Relaxed structures: AgInS2

In AgInS2, one S atom in 16 (next to 1 Ag and 3 In) was replaced by P, As or Te. All runs used one cell of 32 atoms, in which the atoms and the lattice relaxed.

P substituting for S (next to 1 Ag and 3 In) in AgInS2 (Pmn21), 1 in 16, relaxed in r2SCAN:
32
Lattice="0 8.3079 5.8375 0 -8.3269 5.8643 8.1775 -0.0095 5.8509" pbc="T T T"
Ag 2.02 -0.758 2.883
S 0 -5.196 4.236
S 0 -1.093 4.291
S 4.073 -1.147 4.257
P 0 2.997 4.307
In 0 -3.078 5.631
In 0 5.142 5.573
In 4.081 -3.096 5.661
Ag 0 0.982 5.728
Ag 3.976 0.809 5.765
Ag 0 -7.613 6.148
S 2.169 -7.175 7.188
S 2.036 -3.124 7.157
S 6.122 -3.135 7.177
S 6.008 1.143 7.174
S 2.056 5.182 7.163
S 2.009 1.043 7.257
In 6.132 -5.255 8.567
In 1.968 -5.241 8.624
In 2.045 3.062 8.554
In 6.21 3.076 8.61
Ag 6.158 -0.767 8.734
Ag 1.998 -0.85 8.842
S 4.102 -5.205 10.085
S 4.104 -1.157 10.108
S 4.075 3.113 10.072
S 0 -1.076 10.271
In 4.096 -3.105 11.512
Ag 4.201 0.799 11.616
S 6.142 -3.134 13.008
S 6.169 1.033 13.108
Ag 6.179 -0.86 14.693

P substituting for S (next to 1 Ag and 3 In) in AgInS2 (Pmn21), 1 in 16, relaxed in PBEsol:
32
Lattice="0 8.1429 5.801 0 -8.1539 5.8167 8.1136 -0.0055 5.8089" pbc="T T T"
Ag 2.016 -0.868 2.865
S 0 -5.127 4.222
S 4.05 -1.025 4.238
S 0 -1.009 4.254
P 0 2.92 4.339
In 0 5.11 5.517
In 0 -2.994 5.597
In 4.054 -2.991 5.614
Ag 3.996 0.925 5.739
Ag 0 0.959 5.777
Ag 0 -7.213 5.918
S 2.101 -7.114 7.142
S 2.023 -3.049 7.129
S 6.081 -3.023 7.143
S 6.013 1.034 7.134
S 2.032 5.125 7.135
S 2.026 0.956 7.194
In 6.083 -5.166 8.487
In 2.031 2.983 8.479
In 1.938 -5.176 8.576
In 6.175 2.972 8.568
Ag 1.997 -0.971 8.732
Ag 6.097 -0.874 8.674
S 4.072 -5.111 10.027
S 4.064 -1.03 10.047
S 4.042 3.037 10.019
S 0 -0.954 10.138
In 4.06 -2.997 11.423
Ag 4.118 0.919 11.548
S 6.09 -3.055 12.938
S 6.088 0.951 13.003
Ag 6.116 -0.976 14.54

As substituting for S (next to 1 Ag and 3 In) in AgInS2 (Pmn21), 1 in 16, relaxed in r2SCAN:
32
Lattice="0 8.3298 5.8557 0 -8.3283 5.8536 8.2083 0.0007 5.8546" pbc="T T T"
Ag 2.028 -0.744 2.864
S 0 -5.205 4.209
S 0 -1.123 4.262
S 4.075 -1.125 4.252
As 0 2.894 4.408
In 0 -3.102 5.621
In 0 5.183 5.581
In 4.092 -3.076 5.652
Ag 4.012 0.85 5.736
Ag 0 0.712 5.934
Ag 0 -7.61 6.145
S 2.039 -3.108 7.144
S 2.177 -7.158 7.164
S 6.134 -3.096 7.17
S 6.031 1.171 7.165
S 2.075 5.233 7.171
S 2.07 1.078 7.274
In 1.985 -5.227 8.613
In 6.156 -5.218 8.553
In 2.052 3.112 8.554
In 6.223 3.102 8.614
Ag 6.181 -0.743 8.718
Ag 2.017 -0.832 8.855
S 4.13 -5.169 10.071
S 4.134 -1.124 10.106
S 4.078 3.16 10.072
S 0 -1.038 10.263
In 4.116 -3.075 11.507
Ag 4.196 0.851 11.591
S 6.169 -3.107 12.998
S 6.138 1.078 13.129
Ag 6.191 -0.831 14.709

As substituting for S (next to 1 Ag and 3 In) in AgInS2 (Pmn21), 1 in 16, relaxed in PBEsol:
32
Lattice="0 8.1668 5.8162 0 -8.1604 5.807 8.143 0.0032 5.8116" pbc="T T T"
Ag 2.029 -0.839 2.858
S 0 -5.14 4.2
S 0 -1.036 4.231
S 4.06 -1.006 4.232
As 0 2.824 4.439
In 0 5.154 5.526
In 0 -3.019 5.586
In 4.068 -2.974 5.605
Ag 4.025 0.959 5.711
Ag 0 -7.236 5.923
Ag 0 0.708 5.96
S 2.112 -7.101 7.118
S 2.029 -3.034 7.114
S 6.094 -2.989 7.139
S 6.031 1.063 7.123
S 2.049 5.175 7.144
S 2.084 0.988 7.212
In 6.108 -5.134 8.474
In 2.035 3.029 8.479
In 1.956 -5.163 8.562
In 6.187 3.001 8.567
Ag 2.011 -0.969 8.729
Ag 6.113 -0.836 8.67
S 4.099 -5.08 10.011
S 4.083 -1.003 10.043
S 4.043 3.084 10.016
S 0 -0.924 10.123
In 4.075 -2.971 11.417
Ag 4.118 0.962 11.522
S 6.114 -3.031 12.925
S 6.059 0.991 13.023
Ag 6.132 -0.966 14.54

Te substituting for S (next to 1 Ag and 3 In) in AgInS2 (Pmn21), 1 in 16, relaxed in r2SCAN:
32
Lattice="0 8.3851 5.7975 0 -8.3823 5.7936 8.3433 0.0014 5.7956" pbc="T T T"
Ag 2.024 -0.753 2.936
S 4.21 -1.141 4.126
S 0 -5.261 4.167
S 0 -1.063 4.361
Te 0 2.893 4.372
In 0 -3.14 5.529
Ag 4.112 0.933 5.473
In 4.193 -3.012 5.592
In 0 5.387 5.658
Ag 0 -7.589 6.209
Ag 0 0.425 6.422
S 2.083 -3.153 7.043
S 2.258 -7.281 7.071
S 6.24 -3.108 7.14
S 6.085 1.103 7.073
S 2.104 5.276 7.142
S 2.239 1.113 7.172
In 2.193 -5.298 8.402
In 6.151 3.086 8.404
In 6.274 -5.276 8.469
In 2.069 3.108 8.471
Ag 1.954 -0.915 8.636
Ag 6.319 -0.751 8.731
S 4.133 -1.139 9.921
S 4.213 -5.145 9.971
S 4.131 3.239 9.973
S 0 -0.985 10.18
Ag 4.232 0.934 11.268
In 4.15 -3.011 11.388
S 6.26 -3.151 12.838
S 6.104 1.114 12.968
Ag 6.389 -0.914 14.432

Te substituting for S (next to 1 Ag and 3 In) in AgInS2 (Pmn21), 1 in 16, relaxed in PBEsol:
32
Lattice="0 8.2045 5.7816 0 -8.1995 5.7745 8.2799 0.0025 5.7781" pbc="T T T"
Ag 2.044 -0.875 2.9
S 0 -5.172 4.183
S 4.152 -0.996 4.177
S 0 -1.021 4.27
Te 0 2.838 4.391
In 0 -3.039 5.544
In 4.158 -2.931 5.565
Ag 4.119 1.016 5.61
In 0 5.339 5.643
Ag 0 -7.217 5.885
Ag 0 0.543 6.207
S 2.145 -7.203 7.057
S 2.077 -3.058 7.051
S 6.19 -3.007 7.13
S 6.135 0.999 7.06
S 2.09 5.195 7.134
S 2.189 0.997 7.164
In 2.169 -5.216 8.383
In 6.232 -5.188 8.437
In 2.048 3.014 8.44
In 6.111 2.986 8.386
Ag 2.027 -1.01 8.646
Ag 6.236 -0.873 8.678
S 4.183 -5.069 9.953
S 4.128 -0.993 9.955
S 0 -0.916 10.04
S 4.096 3.133 9.956
In 4.122 -2.929 11.343
Ag 4.161 1.018 11.388
S 6.203 -3.055 12.829
S 6.091 1 12.943
Ag 6.253 -1.008 14.424
